Relaxed structures: LiMnAs

The amount of Sn in LiMnAs was varied, by putting it in place of one As atom in cells of 24 and 12 atoms. In each cell the atoms and the lattice relaxed.

Sn substituting for As in LiMnAs (P4/nmm), 12.5% Sn, spin-polarized, not the ground state, relaxed in PBEsol (VASP):
{"group": "I4mm", "cell": {"a": 7.8, "c": 12.364}, "sites": [["As", "2a", 0, 0, 0.1406], ["As", "4b", 0, 0.5, 0.1303], ["As", "8c", 0.247, 0.247, 0.3638], ["Li", "8d", 0, 0.2469, 0.0006], ["Li", "8d", 0, 0.259, 0.4933], ["Mn", "8d", 0, 0.2545, 0.2489], ["Mn", "8d", 0, 0.2732, 0.7576], ["Sn", "2a", 0, 0, 0.6418]]}

Sn substituting for As in LiMnAs (P4/nmm), 25% Sn, spin-polarized, not the ground state, relaxed in PBEsol (VASP):
{"group": "I4mm", "cell": {"a": 5.603, "c": 12.489}, "sites": [["As", "2a", 0, 0, 0.1284], ["As", "4b", 0, 0.5, 0.3635], ["Li", "8c", 0.2452, 0.2452, 0.9941], ["Mn", "8c", 0.228, 0.228, 0.2564], ["Sn", "2a", 0, 0, 0.6426]]}
